Relaxed structures from a DFT study of Cu on Mg's site in MgAl2O4 (Fd-3m)

They can include metastable forms and reference structures, such as a clean host or a free molecule. Learned potentials proposed many of the starting structures, and made any amorphous part.

A periodic cell (Al24CuMg11O48, charge -1), relaxed in r2SCAN:
84
Lattice="-8.0847 -4.0424 4.0424 -4.0424 4.0424 8.0847 -4.0424 8.0847 -4.0424" pbc="T T T"
Al -4.041 6.073 -2.025
Al -6.06 8.078 -2.018
O -5.966 6.159 -1.906
O -9.959 3.895 -0.154
O -4.158 6.159 -0.097
O -5.965 7.966 -0.097
Al -2.009 2.017 0
Al -8.096 4.042 -0.003
Al -6.065 6.06 0
O -3.94 1.908 0.111
O -6.17 4.145 0.11
O -7.963 5.949 0.112
Mg -7.067 1.009 1.008
Cu -11.112 5.057 1.015
Mg -7.075 9.098 1.005
O -3.951 0.093 1.922
O -10.216 1.898 1.907
O -2.15 1.906 1.912
O -7.96 4.15 1.912
O -6.171 5.95 1.914
Al -4.045 2.01 2.022
Al -6.064 4.043 2.016
Al -8.095 6.063 2.018
Al -10.1 8.082 2.022
O -8.196 -0.103 2.112
O -5.952 2.132 2.128
O -4.152 3.929 2.127
O -8.181 7.988 2.133
O -12.277 3.894 2.165
O -9.958 6.213 2.166
Mg -9.125 3.056 2.998
Mg -5.054 7.076 3.03
Mg -5.086 -1.045 3.065
O -8.229 -1.876 3.892
O -10.008 -0.101 3.926
O -4.153 2.13 3.928
O -5.949 3.934 3.928
O -8.181 6.178 3.942
O -9.99 7.987 3.942
Al -8.085 -0.006 4.036
Al -6.065 2.028 4.043
Al -12.125 4.04 4.028
Al -4.032 4.036 4.035
Al -10.104 6.063 4.028
Al -8.082 8.087 4.04
O -7.982 1.929 4.14
O -6.17 8.194 4.149
O -6.175 0.132 4.152
O -10.211 4.149 4.162
O -12.012 5.948 4.161
O -7.972 9.985 4.15
Mg -7.074 5.046 5.049
Mg -11.118 9.098 5.047
Mg -11.114 1.009 5.054
O -7.97 0.134 5.947
O -3.925 4.149 5.931
O -6.162 1.931 5.959
O -12.012 4.145 5.953
O -10.208 5.95 5.952
O -7.974 8.195 5.953
Al -8.078 2.029 6.056
Al -10.105 4.042 6.058
Al -12.123 6.059 6.059
Al -14.141 8.077 6.064
Al -6.064 8.084 6.059
O -9.994 2.13 6.171
O -8.194 3.934 6.173
O -14.028 6.157 6.158
O -5.965 6.175 6.158
O -12.22 7.966 6.158
Mg -9.057 -1.045 7.036
Mg -5.02 3.062 7.102
Mg -9.093 7.076 7.068
O -8.193 2.132 7.968
O -9.995 3.929 7.97
O -12.219 6.159 7.966
Al -10.1 2.01 8.076
Al -8.087 4.039 8.091
Al -14.148 6.074 8.082
O -10.199 0.094 8.172
O -12.012 1.906 8.183
O -6.192 4.149 8.196
O -10.211 1.905 9.972
Al -12.123 2.017 10.112

A periodic cell (Al24CuMg11O48, charge +1, atomic moments summing to 1.9 μB), relaxed in r2SCAN:
84
Lattice="-8.0847 -4.0424 4.0424 -4.0424 4.0424 8.0847 -4.0424 8.0847 -4.0424" pbc="T T T"
Al -4.03 6.033 -2.034
O -5.928 6.19 -1.926
O -10.031 3.967 -0.074
O -4.129 6.204 -0.139
O -5.92 7.994 -0.139
Al -2.054 2 -0.012
Al -8.054 4.063 0.016
Al -6.048 6.075 -0.01
O -3.942 1.9 0.107
O -6.158 4.166 0.1
O -7.961 5.966 0.108
Mg -7.081 1.008 1.016
Cu -11.11 5.101 1.014
Mg -7.067 9.097 1.006
O -3.94 0.103 1.907
O -10.21 1.903 1.912
O -2.133 1.902 1.897
O -7.961 4.161 1.909
O -6.152 5.963 1.897
Al -2.048 0.007 1.998
Al -4.049 2.016 2.015
Al -6.048 4.042 2.017
Al -8.048 6.062 2.025
O -8.187 -0.138 2.147
O -5.956 2.13 2.125
O -4.146 3.929 2.116
O -12.206 3.966 2.082
O -9.977 6.128 2.134
O -8.198 7.963 2.124
Mg -5.06 -1.016 3.025
Mg -9.094 3.045 3.028
Mg -5.043 7.068 3.031
O -8.204 -1.983 3.926
O -9.978 -0.137 3.935
O -4.151 2.123 3.924
O -5.949 3.931 3.923
O -8.189 6.171 3.933
O -9.999 7.96 3.92
Al -8.079 0.021 4.045
Al -6.062 2.024 4.035
Al -4.042 4.031 4.026
Al -8.08 8.072 4.041
O -7.976 1.915 4.147
Al -12.11 4.064 4.069
Al -10.096 6.062 4.074
O -6.179 0.097 4.154
O -10.216 4.162 4.157
O -12.014 5.965 4.157
O -6.166 8.181 4.154
O -7.97 9.988 4.152
Mg -11.11 1.009 5.04
Mg -7.073 5.037 5.05
Mg -11.118 9.095 5.053
O -7.968 0.096 5.943
O -6.174 1.914 5.948
O -3.934 4.143 5.943
O -12.023 4.167 5.964
O -10.226 5.962 5.969
O -7.97 8.181 5.955
Al -6.063 0.024 6.057
Al -8.088 2.023 6.061
Al -10.107 4.041 6.074
Al -12.131 6.075 6.075
Al -6.059 8.064 6.064
O -10 2.129 6.165
O -8.203 3.931 6.172
O -14.048 6.194 6.197
O -5.953 6.16 6.17
O -12.26 7.993 6.203
Mg -9.099 -1.016 7.061
Mg -5.051 3.032 7.073
Mg -9.092 7.068 7.078
O -8.199 2.122 7.972
O -10.008 3.928 7.976
O -12.258 6.201 7.994
Al -10.107 2.016 8.074
Al -8.098 4.031 8.08
Al -14.154 6.033 8.095
O -10.215 0.103 8.183
O -12.015 1.899 8.182
O -6.184 4.142 8.187
O -10.226 1.902 9.994
Al -10.122 0.008 10.073
Al -12.135 2 10.07

A periodic cell (Al24CuMg11O48, charge +3), relaxed in r2SCAN:
84
Lattice="-8.0847 -4.0424 4.0424 -4.0424 4.0424 8.0847 -4.0424 8.0847 -4.0424" pbc="T T T"
Al -4.061 5.985 -2.002
O -5.96 6.152 -1.888
Al -6.121 8.059 -1.91
O -4.129 6.169 -0.092
O -5.942 7.977 -0.051
Al -2.073 2.115 -0.014
O -9.925 4.036 0.001
Al -7.961 4.047 0.024
Al -6.006 6.054 0.014
O -3.892 1.863 0.139
O -6.109 4.152 0.137
O -7.912 5.955 0.141
O -1.735 0.239 0.248
Cu -12.052 4.888 0.843
Mg -7.083 1.052 1.046
O -10.285 5.051 1.012
Mg -7.076 9.109 1.057
O -3.908 0.09 1.911
O -10.248 1.885 1.901
O -7.913 4.17 1.923
O -6.077 5.959 1.929
O -2.099 1.922 1.954
Al -5.988 4.035 2.039
Al -7.877 6.039 2.004
O -8.222 -0.079 2.114
Al -4.005 2.027 2.071
O -5.913 2.139 2.136
O -4.102 3.921 2.145
O -8.303 7.883 2.077
O -12.248 3.819 2.23
Mg -9.145 3.09 2.992
Mg -5.063 -1.02 3.099
Mg -5.002 7.082 3.062
O -8.213 -1.798 3.829
O -8.312 6.123 3.831
O -10.066 7.891 3.837
O -10.015 -0.075 3.927
O -5.923 3.968 3.933
Al -8.089 0.1 4.02
Al -6.063 2.086 4.017
O -4.14 2.142 3.971
Al -4.013 4.055 4.047
Al -8.118 8.056 4.021
O -7.985 1.982 4.146
Al -12.113 4.041 4.118
O -6.224 8.151 4.116
O -8.005 9.964 4.14
O -6.178 0.164 4.177
O -10.215 4.201 4.199
O -11.997 5.967 4.173
Al -10.131 6.065 4.275
Mg -7.094 5.057 5.026
Mg -11.094 1.035 5.092
Mg -11.13 9.093 5.056
O -7.949 0.142 5.939
O -8.015 8.143 5.917
Al -6.088 0.232 6.04
O -6.189 2.023 5.951
O -12.026 4.195 5.993
O -3.892 4.199 5.973
Al -8.105 2.102 6.058
Al -10.124 4.054 6.122
O -10.235 5.983 6.067
Al -12.163 6.086 6.127
Al -6.08 8.072 6.051
O -9.983 2.17 6.195
O -8.195 4 6.23
O -5.981 6.185 6.158
O -12.247 7.992 6.22
O -14.08 6.256 6.261
Mg -5.001 3.05 7.031
Mg -9.063 -0.976 7.083
Mg -9.047 7.063 7.141
O -8.155 2.187 7.981
O -10.042 3.947 8.01
O -12.281 6.207 8.021
Al -10.097 2.036 8.097
Al -8.212 4.061 8.13
Al -14.168 5.985 8.127
O -10.178 0.135 8.193
O -11.992 1.915 8.19
O -10.193 1.944 9.998
Al -12.123 2.062 10.045
Al -10.091 0.072 10.051

A periodic cell (Al24CuMg11O48, charge +3, atomic moments summing to 3.7 μB), relaxed in r2SCAN:
84
Lattice="-8.0847 -4.0424 4.0424 -4.0424 4.0424 8.0847 -4.0424 8.0847 -4.0424" pbc="T T T"
Al -4.025 6.001 -2.037
O -5.916 6.197 -1.935
O -10.03 3.962 -0.072
O -4.125 6.201 -0.149
O -5.919 7.989 -0.137
Al -2.061 2.007 0.014
Al -8.033 4.059 0.005
Al -6.043 6.072 -0.016
O -3.943 1.9 0.114
O -6.15 4.169 0.094
O -7.96 5.961 0.099
Mg -7.087 1.012 1.017
Cu -11.114 5.047 1.008
Mg -7.069 9.092 1.01
O -3.945 0.111 1.916
O -10.211 1.884 1.911
O -2.127 1.905 1.91
O -7.969 4.163 1.896
O -6.148 5.958 1.889
Al -2.062 0.008 2.019
Al -4.048 2.019 2.023
Al -6.053 4.046 2.001
Al -8.032 6.052 1.999
O -5.962 2.138 2.124
O -4.145 3.926 2.117
O -12.194 3.962 2.091
O -10.043 6.138 2.08
O -8.223 7.942 2.11
O -8.182 -0.148 2.158
Mg -5.063 -1.012 3.037
Mg -9.104 3.048 3.018
Mg -5.042 7.06 3.025
O -9.964 -0.148 3.94
O -4.148 2.135 3.933
O -5.942 3.935 3.914
O -8.226 6.147 3.896
O -10.013 7.942 3.9
O -8.149 -1.948 3.973
Al -8.075 0.054 4.048
Al -6.062 2.037 4.033
Al -4.03 4.038 4.024
Al -8.09 8.054 4.032
O -7.978 1.936 4.144
Al -12.117 4.059 4.089
Al -10.123 6.053 4.092
O -7.975 9.967 4.148
O -6.179 0.127 4.155
O -10.226 4.163 4.153
O -12.023 5.961 4.162
O -6.177 8.151 4.154
Mg -11.106 1.012 5.036
Mg -7.076 5.053 5.047
Mg -11.113 9.092 5.054
O -7.968 0.127 5.943
O -3.916 4.158 5.947
O -7.969 8.151 5.945
O -6.17 1.937 5.952
O -12.029 4.168 5.972
O -10.233 5.958 5.974
Al -6.071 0.055 6.052
Al -8.089 2.037 6.061
Al -10.121 4.046 6.07
Al -12.138 6.071 6.079
Al -6.059 8.054 6.063
O -9.998 2.138 6.161
O -8.208 3.935 6.18
O -5.923 6.142 6.2
O -14.057 6.197 6.206
O -12.259 7.989 6.203
Mg -9.086 -1.012 7.06
Mg -5.042 3.037 7.081
Mg -9.098 7.06 7.08
O -8.19 2.135 7.975
O -10.005 3.925 7.977
O -12.271 6.201 7.997
Al -10.1 2.019 8.075
Al -8.099 4.038 8.093
Al -14.159 6.001 8.097
O -10.207 0.111 8.177
O -12.009 1.9 8.179
O -6.176 4.159 8.206
O -10.213 1.905 9.996
Al -10.104 0.008 10.06
Al -12.109 2.007 10.061

A periodic cell (Al24CuMg11O48, atomic moments summing to 1 μB), relaxed in r2SCAN:
84
Lattice="-8.0847 -4.0424 4.0424 -4.0424 4.0424 8.0847 -4.0424 8.0847 -4.0424" pbc="T T T"
Al -4.036 6.081 -2.027
O -5.947 6.181 -1.914
O -9.969 3.966 -0.139
O -4.143 6.184 -0.116
O -5.958 7.982 -0.104
Al -2.04 2.008 -0.007
Al -8.067 4.052 -0.01
Al -6.056 6.071 -0.002
O -3.945 1.905 0.106
O -6.159 4.159 0.105
O -7.964 5.958 0.111
Mg -7.077 1.005 1.011
Cu -11.125 5.055 1.004
Mg -7.077 9.099 1.014
O -3.947 0.101 1.911
O -10.214 1.914 1.908
O -2.141 1.908 1.904
O -7.965 4.152 1.904
O -6.161 5.953 1.909
Al -2.04 0.004 2.025
Al -4.049 2.014 2.017
Al -6.058 4.04 2.016
Al -8.068 6.059 2.024
Al -10.104 8.073 2.02
O -8.192 -0.125 2.133
O -5.956 2.127 2.128
O -4.15 3.928 2.122
O -8.193 7.97 2.131
O -12.262 3.969 2.15
O -9.967 6.144 2.155
Mg -5.063 -1.028 3.036
Mg -9.099 3.043 3.023
Mg -5.054 7.078 3.033
O -8.219 -1.955 3.907
O -9.992 -0.124 3.93
O -4.155 2.125 3.926
O -5.952 3.925 3.926
O -8.182 6.176 3.94
O -9.99 7.971 3.931
Al -8.082 -0.013 4.042
Al -6.066 2.014 4.041
Al -4.039 4.034 4.032
Al -8.08 8.087 4.042
O -7.978 1.905 4.145
Al -12.131 4.054 4.057
Al -10.098 6.061 4.054
O -6.177 0.099 4.153
O -10.219 4.152 4.156
O -12.011 5.958 4.158
O -6.167 8.207 4.152
O -7.968 9.999 4.153
Mg -11.113 1.007 5.045
Mg -11.107 9.1 5.046
Mg -7.071 5.041 5.051
O -7.97 0.1 5.947
O -3.926 4.143 5.939
O -6.169 1.905 5.954
O -12.017 4.158 5.963
O -10.213 5.953 5.96
O -7.971 8.207 5.954
Al -8.082 2.014 6.058
Al -10.106 4.04 6.064
Al -12.124 6.071 6.066
O -9.995 2.128 6.166
O -8.196 3.925 6.171
O -14.036 6.178 6.173
O -5.958 6.171 6.165
O -12.224 7.981 6.163
Mg -9.087 -1.027 7.06
Mg -5.044 3.039 7.079
Mg -9.09 7.079 7.068
O -8.196 2.126 7.968
O -10 3.927 7.972
O -12.234 6.181 7.978
Al -10.105 2.013 8.074
Al -8.091 4.035 8.083
Al -14.147 6.082 8.084
O -10.212 0.101 8.177
O -12.017 1.904 8.179
O -6.183 4.144 8.196
O -10.219 1.907 9.982
Al -10.096 0.002 10.085
Al -12.13 2.006 10.085
Al -14.146 4.042 10.104

A periodic cell (Al24CuMg11O48, charge +2, atomic moments summing to 2.8 μB), relaxed in r2SCAN:
84
Lattice="-8.0847 -4.0424 4.0424 -4.0424 4.0424 8.0847 -4.0424 8.0847 -4.0424" pbc="T T T"
Al -4.022 5.999 -2.038
O -5.913 6.189 -1.938
O -10.023 3.955 -0.075
O -4.119 6.196 -0.148
O -5.915 7.986 -0.144
Al -2.064 1.996 0.009
Al -8.028 4.056 0.003
Al -6.039 6.068 -0.019
O -3.936 1.9 0.111
O -6.147 4.166 0.092
O -7.958 5.96 0.092
Mg -7.072 1.005 1.02
Cu -11.114 5.046 1
Mg -7.072 9.094 0.996
O -3.94 0.104 1.907
O -10.206 1.883 1.908
O -2.121 1.899 1.903
O -7.965 4.164 1.893
O -6.146 5.961 1.884
Al -2.067 0.005 2.002
Al -4.048 2.018 2.018
Al -6.038 4.041 2.013
Al -8.028 6.052 1.994
O -5.954 2.138 2.121
O -4.138 3.93 2.111
O -12.189 3.955 2.09
O -10.036 6.134 2.078
O -8.218 7.942 2.105
O -8.176 -0.149 2.154
Mg -5.061 -1.008 3.023
Mg -9.093 3.045 3.022
Mg -5.031 7.054 3.024
O -9.96 -0.15 3.938
O -4.148 2.13 3.924
O -5.942 3.947 3.916
O -8.222 6.148 3.892
O -10.009 7.941 3.896
O -8.148 -1.952 3.966
Al -8.068 0.058 4.047
Al -6.057 2.042 4.03
Al -4.034 4.035 4.021
Al -8.086 8.053 4.027
O -6.175 0.116 4.146
O -7.971 1.934 4.143
Al -12.111 4.056 4.086
O -10.221 4.163 4.149
Al -10.12 6.052 4.088
O -7.969 9.966 4.146
O -12.023 5.96 4.155
O -6.171 8.149 4.151
Mg -11.094 1.005 5.043
Mg -7.069 5.045 5.047
Mg -11.119 9.094 5.043
O -7.968 0.116 5.94
O -6.172 1.931 5.943
O -3.919 4.144 5.95
O -7.963 8.149 5.943
Al -6.075 0.058 6.039
O -12.022 4.166 5.967
O -10.23 5.962 5.969
Al -8.085 2.042 6.057
Al -10.102 4.042 6.076
Al -12.133 6.068 6.075
Al -6.048 8.047 6.066
O -9.993 2.138 6.161
O -8.199 3.946 6.173
O -5.916 6.141 6.198
O -14.052 6.189 6.202
O -12.259 7.985 6.199
Mg -9.092 -1.008 7.053
Mg -5.046 3.031 7.068
Mg -9.09 7.055 7.084
O -8.191 2.13 7.967
O -10.003 3.93 7.975
O -12.263 6.196 7.994
Al -10.097 2.018 8.067
Al -8.094 4.035 8.081
Al -14.153 6 8.092
O -10.207 0.104 8.175
O -12.004 1.899 8.178
O -6.165 4.144 8.196
Al -10.113 0.006 10.048
O -10.211 1.899 9.993
Al -12.105 1.996 10.051

A periodic cell (Al52CuMg25O104, charge -1), relaxed in r2SCAN:
182
Lattice="12.1271 4.0424 0 4.0424 0 12.1271 0 -12.1271 4.0424" pbc="T T T"
Al 6.061 2.019 0.002
Mg 9.088 1.008 1.007
O 1.91 -2.145 1.909
O 9.987 -2.124 1.905
O 4.166 0.111 1.909
O 12.233 0.106 1.911
Al 2.017 -4.039 2.017
Al 8.08 -2.018 2.02
Al 6.06 0.004 2.019
Al 12.123 2.032 2.024
O 3.933 -4.158 2.129
O 6.172 -1.91 2.129
O 7.971 -0.11 2.132
O 10.194 2.113 2.139
Mg 7.072 -5.05 3.028
Mg 3 -0.979 3
Mg 11.11 -1.009 3.031
O 6.175 -8.195 3.933
O 3.933 -5.946 3.933
O 11.973 -5.908 3.888
O 2.13 -4.154 3.931
O 10.197 -4.132 3.922
O 7.968 -1.911 3.933
O 6.173 -0.108 3.935
Al 8.084 -8.081 4.044
Al 2.018 -6.063 4.045
Al 10.114 -6.06 4.038
Al 4.036 -4.033 4.036
Al 12.125 -4.048 4.039
Al 6.053 -2.015 4.037
Al 8.081 -0.002 4.045
Al 10.102 2.019 4.045
O 12.007 2.112 3.951
O 8.187 -6.17 4.148
O 5.948 -3.927 4.148
O 4.139 -2.118 4.139
O 12.235 -2.122 4.15
O 4.166 -10.217 4.154
O 1.912 -7.958 4.153
O 9.979 -7.973 4.152
O 1.91 0.111 4.168
O 9.989 0.105 4.16
O 8.187 1.906 4.16
Mg 5.056 -7.07 5.048
Cu 1.014 -11.114 5.055
Mg 9.093 -3.025 5.054
Mg 5.055 1.009 5.06
Mg 13.142 1.007 5.056
O 4.148 -3.927 5.949
O 5.949 -2.128 5.949
O 5.958 -10.214 5.956
O 8.186 -7.976 5.955
O 1.915 -6.165 5.956
O 9.979 -6.173 5.951
O 12.238 -3.915 5.953
O 8.191 0.106 5.959
O 9.99 1.906 5.962
Al 4.033 -10.102 6.067
Al 2.024 -8.091 6.067
Al 10.112 -8.087 6.066
Al 8.084 -6.066 6.057
Al 6.061 -4.04 6.06
Al 4.036 -2.016 6.055
Al 12.133 -2.02 6.06
Al 10.106 -0.001 6.067
O 2.175 -9.95 6.218
O 3.951 -8.174 6.183
O 11.972 -8.237 6.216
O 6.172 -5.948 6.17
O 7.97 -4.15 6.166
O 2.129 -1.912 6.179
O 10.219 -1.908 6.171
O 3.932 -0.109 6.178
O 12.02 -0.108 6.177
Mg 11.15 -5.087 7.04
Mg 7.073 -9.095 7.08
Mg 3.035 -5.051 7.077
Mg 7.075 -1.018 7.079
O 3.951 -9.986 7.995
O 2.14 -8.175 7.994
O 10.194 -8.204 7.993
O 7.972 -5.954 7.971
O 6.175 -4.149 7.97
O 3.933 -1.911 7.968
O 12.023 -1.905 7.975
O 10.219 -0.112 7.976
Al 2.024 -10.103 8.077
Al 4.045 -8.081 8.088
Al 12.123 -8.088 8.075
Al 6.065 -6.058 8.084
Al 8.095 -4.049 8.073
Al 10.116 -2.031 8.077
Al 4.045 0.004 8.086
Al 12.129 0.003 8.086
Al 14.153 2.028 8.093
O 5.96 -7.966 8.201
O 4.158 -6.164 8.2
O 12.238 -6.176 8.211
O 10.012 -3.948 8.178
O 8.207 -2.143 8.185
O 5.957 0.108 8.188
O 14.042 0.116 8.199
O 12.241 1.915 8.199
Mg 9.088 -7.072 9.098
Mg 5.05 -3.034 9.089
Mg 13.135 -3.028 9.101
Mg 9.1 1.015 9.091
O 4.157 -7.965 10.002
O 12.233 -7.977 10.002
O 5.957 -6.167 9.999
O 14.038 -6.171 10.003
O 8.206 -3.941 9.982
O 10.005 -2.144 9.983
O 4.153 0.111 9.981
O 12.241 0.115 9.997
O 14.05 1.925 10.008
Al 8.081 -10.106 10.11
Al 6.065 -8.081 10.109
Al 14.144 -8.082 10.105
Al 4.043 -6.058 10.108
Al 12.128 -6.069 10.106
Al 10.112 -4.052 10.095
Al 8.09 -2.026 10.1
Al 6.067 -0.003 10.113
Al 14.153 0.011 10.111
Al 12.134 2.028 10.11
O 6.173 -9.994 10.22
O 7.974 -8.193 10.223
O 10.213 -5.96 10.22
O 3.934 -4.151 10.215
O 12.018 -4.155 10.218
O 6.185 -1.931 10.194
O 14.256 -1.903 10.215
O 7.996 -0.121 10.194
O 10.221 2.13 10.214
Mg 3.03 -9.088 11.117
Mg 11.113 -9.097 11.117
Mg 7.082 -5.047 11.116
Mg 11.111 -1.011 11.108
Mg 15.189 3.063 11.147
O 7.973 -9.997 12.017
O 6.171 -8.192 12.017
O 14.258 -8.194 12.014
O 12.012 -5.956 12.018
O 3.93 -5.949 12.016
O 10.212 -4.156 12.015
O 7.996 -1.931 12.005
O 6.218 -0.154 11.971
O 14.255 -0.109 12.017
O 12.013 2.132 12.017
Al 6.059 -10.108 12.13
Al 8.078 -8.089 12.137
Al 10.103 -6.066 12.129
Al 4.043 -4.039 12.13
Al 12.122 -4.042 12.125
Al 6.067 -2.012 12.123
Al 14.145 -2.017 12.124
Al 8.076 -0.003 12.123
O 4.15 -10.212 12.232
O 9.99 -7.979 12.242
O 8.192 -6.177 12.242
O 5.955 -3.936 12.234
O 14.03 -3.924 12.231
O 4.154 -2.145 12.238
O 12.23 -2.128 12.232
O 10.001 0.108 12.235
Mg 5.055 -7.067 13.134
Mg 13.133 -7.078 13.134
Mg 9.098 -3.037 13.14
O 5.953 -10.217 14.024
O 9.991 -6.178 14.041
O 12.228 -3.926 14.031
O 8.181 -7.987 14.051
Al 14.145 -4.039 14.145
Al 4.039 -10.102 14.157
O 3.923 -8.174 14.24
Al 10.096 -8.091 14.154
Al 8.079 -6.071 14.154
O 14.239 -5.944 14.238
O 12.01 -8.192 14.257
O 6.173 -5.948 14.258
Mg 7.043 -9.126 15.19

A periodic cell (Al52CuMg25O104, charge +1, atomic moments summing to 1.9 μB), relaxed in r2SCAN:
182
Lattice="12.1271 4.0424 0 4.0424 0 12.1271 0 -12.1271 4.0424" pbc="T T T"
Al 6.073 2.025 0.001
Mg 9.107 1.019 1.009
O 1.911 -2.131 1.91
O 10.009 -2.142 1.919
O 4.165 0.11 1.918
O 12.239 0.107 1.91
Al 2.025 -4.053 2.026
Al 8.094 -2.023 2.025
Al 6.083 -0.001 2.026
Al 12.14 1.999 2.007
O 3.931 -4.151 2.131
O 6.183 -1.908 2.13
O 7.992 -0.108 2.131
O 10.244 2.162 2.115
Mg 7.064 -5.049 3.03
Mg 3.03 -1.004 3.032
Mg 11.121 -1.013 3.032
O 6.167 -8.195 3.936
O 3.929 -5.955 3.936
O 12.006 -6.022 3.924
O 10.236 -4.174 3.941
O 2.127 -4.149 3.933
O 7.987 -1.908 3.933
O 6.188 -0.105 3.932
O 12.037 2.167 3.903
Al 8.071 -8.084 4.039
Al 2.025 -6.058 4.044
Al 10.074 -6.074 4.034
Al 4.043 -4.039 4.043
Al 6.069 -2.018 4.043
Al 8.099 0.007 4.039
Al 10.118 2.034 4.035
O 9.985 -7.973 4.147
Al 12.133 -4.022 4.05
O 4.153 -2.126 4.149
O 10.015 0.126 4.143
O 8.214 1.926 4.141
O 4.155 -10.215 4.164
O 1.907 -7.988 4.161
O 8.183 -6.17 4.152
O 5.953 -3.927 4.153
O 12.239 -2.131 4.157
O 1.914 0.114 4.162
Mg 13.136 1.022 5.048
Cu 1.013 -11.061 5.057
Mg 5.049 -7.074 5.058
Mg 9.102 -3.036 5.053
Mg 5.062 1.008 5.054
O 9.993 -6.169 5.945
O 8.206 0.12 5.946
O 10.012 1.928 5.942
O 5.966 -10.216 5.957
Al 10.08 -8.066 6.043
O 8.189 -7.968 5.953
O 1.91 -6.172 5.956
O 4.152 -3.927 5.952
O 12.241 -3.944 5.952
O 5.955 -2.126 5.951
Al 4.075 -10.115 6.076
O 12.052 -8.153 6.129
Al 2.019 -8.064 6.064
Al 8.075 -6.053 6.067
Al 6.062 -4.035 6.064
Al 4.042 -2.019 6.061
Al 12.124 -2.013 6.071
Al 10.113 0.01 6.06
Al 14.15 4.042 6.077
O 2.145 -10.052 6.186
O 3.918 -8.212 6.17
O 6.168 -5.949 6.176
O 7.975 -4.145 6.178
O 2.129 -1.906 6.173
O 10.216 -1.907 6.173
O 3.933 -0.107 6.17
O 12.021 -0.103 6.173
Mg 7.077 -9.09 7.077
Mg 11.108 -5.05 7.081
Mg 3.033 -5.044 7.074
Mg 7.08 -1.003 7.061
O 10.248 -8.171 7.942
O 3.937 -9.997 7.98
O 2.125 -8.212 7.961
O 7.976 -5.948 7.977
O 6.171 -4.146 7.979
O 3.935 -1.909 7.974
O 12.015 -1.91 7.977
O 10.214 -0.102 7.974
Al 2.032 -10.112 8.117
Al 4.046 -8.085 8.087
Al 12.146 -8.062 8.112
Al 6.061 -6.06 8.085
Al 8.079 -4.033 8.091
Al 10.101 -2.01 8.089
Al 4.04 -0.003 8.071
Al 12.13 0.005 8.088
Al 14.151 2.021 8.088
O 5.952 -7.973 8.189
O 4.146 -6.177 8.189
O 12.245 -6.166 8.197
O 9.99 -3.921 8.201
O 8.185 -2.114 8.207
O 5.956 0.113 8.186
O 14.041 0.112 8.198
O 12.24 1.914 8.2
Mg 9.104 -7.07 9.089
Mg 5.054 -3.023 9.101
Mg 13.139 -3.031 9.093
Mg 9.09 1.012 9.102
O 4.15 -7.977 9.991
O 12.236 -7.967 10.003
O 5.952 -6.175 9.993
O 14.037 -6.171 10.007
O 8.184 -3.916 10.008
O 9.985 -2.115 10.008
O 4.149 0.109 9.984
O 12.241 0.112 9.999
O 14.043 1.913 10.001
Al 8.096 -10.097 10.1
Al 6.066 -8.083 10.101
Al 4.043 -6.066 10.103
Al 12.123 -6.052 10.116
Al 10.101 -4.032 10.113
Al 8.078 -2.01 10.115
Al 6.046 0.017 10.078
Al 14.151 0 10.108
Al 12.13 2.023 10.108
O 6.183 -9.993 10.207
O 7.981 -8.19 10.21
O 10.213 -5.944 10.216
O 3.937 -4.154 10.218
O 12.016 -4.144 10.22
O 6.158 -1.882 10.243
O 14.261 -1.914 10.218
O 7.945 -0.088 10.25
O 10.214 2.13 10.22
Mg 3.034 -9.091 11.116
Mg 11.119 -9.091 11.127
Mg 7.073 -5.059 11.116
Mg 11.129 -1.01 11.122
Mg 15.162 3.038 11.12
O 7.979 -9.995 12.014
O 6.174 -8.195 12.012
O 14.258 -8.192 12.021
O 3.935 -5.963 12.019
O 12.012 -5.947 12.021
O 10.213 -4.144 12.021
O 7.948 -1.881 12.036
O 14.263 -0.114 12.022
O 12.021 2.135 12.021
Al 6.07 -10.101 12.114
Al 8.087 -8.082 12.125
Al 10.101 -6.059 12.13
Al 4.042 -4.056 12.124
Al 12.128 -4.039 12.133
Al 6.051 -2.045 12.14
Al 14.153 -2.026 12.13
O 6.132 -0.07 12.056
Al 8.113 0.017 12.15
O 4.155 -10.216 12.227
O 9.995 -7.971 12.239
O 8.191 -6.173 12.239
O 5.954 -3.937 12.24
O 14.045 -3.937 12.243
O 4.154 -2.134 12.238
O 12.245 -2.132 12.244
O 10.006 0.113 12.24
Mg 5.055 -7.085 13.141
Mg 13.13 -7.075 13.135
Mg 9.09 -3.022 13.142
O 5.946 -10.215 14.036
O 8.191 -7.977 14.039
O 9.992 -6.173 14.041
O 12.242 -3.936 14.047
Al 4.036 -10.119 14.117
Al 10.102 -8.084 14.148
Al 14.148 -4.049 14.148
Al 8.084 -6.065 14.15
O 3.942 -8.218 14.279
O 12.013 -8.193 14.26
O 6.169 -5.96 14.263
O 14.258 -5.958 14.257
Mg 7.075 -9.1 15.16
